Relaxed structures: W2GeSi3

A uniaxial stress strained W2GeSi3 along [100]. Positive strain is tensile. Indices refer to the conventional cell of the ordered crystal (C2/m). On the tetragonal axes of the simpler crystal in which Si and Ge aren't told apart, [100] is of the type <111>. The atoms and the rest of the lattice relaxed, so that the only stress is the imposed one.

W2GeSi3 (C2/m), +0.5% uniaxial strain along [100], relaxed in PBEsol (GPAW):
{"group": "C2/m", "cell": {"a": 9.152, "b": 9.138, "c": 4.571, "beta": 119.72}, "sites": [["Ge", "4i", 0.1684, 0, 0.6666], ["Si", "4i", 0.1655, 0.5, 0.67], ["Si", "8j", 0.0817, 0.2518, 0.3271], ["W", "2a", 0, 0, 0], ["W", "2b", 0, 0.5, 0], ["W", "4e", 0.25, 0.25, 0]]}

W2GeSi3 (C2/m), +1% uniaxial strain along [100], relaxed in PBEsol (GPAW):
{"group": "C2/m", "cell": {"a": 9.159, "b": 9.131, "c": 4.574, "beta": 119.43}, "sites": [["Ge", "4i", 0.1685, 0, 0.6666], ["Si", "4i", 0.1656, 0.5, 0.6703], ["Si", "8j", 0.0815, 0.2518, 0.3269], ["W", "2a", 0, 0, 0], ["W", "2b", 0, 0.5, 0], ["W", "4e", 0.25, 0.25, 0]]}

W2GeSi3 (C2/m), +1.5% uniaxial strain along [100], relaxed in PBEsol (GPAW):
{"group": "C2/m", "cell": {"a": 9.165, "b": 9.123, "c": 4.577, "beta": 119.15}, "sites": [["Ge", "4i", 0.1686, 0, 0.6666], ["Si", "4i", 0.1657, 0.5, 0.6705], ["Si", "8j", 0.0814, 0.2518, 0.3267], ["W", "2a", 0, 0, 0], ["W", "2b", 0, 0.5, 0], ["W", "4e", 0.25, 0.25, 0]]}

W2GeSi3 (C2/m), +1.5% uniaxial strain along [100], other dimensions held, relaxed in PBEsol (GPAW):
{"group": "C2/m", "cell": {"a": 9.181, "b": 9.146, "c": 4.586, "beta": 119.27}, "sites": [["Ge", "4i", 0.1686, 0, 0.6668], ["Si", "4i", 0.1657, 0.5, 0.6707], ["Si", "8j", 0.0814, 0.2518, 0.3265], ["W", "2a", 0, 0, 0], ["W", "2b", 0, 0.5, 0], ["W", "4e", 0.25, 0.25, 0]]}
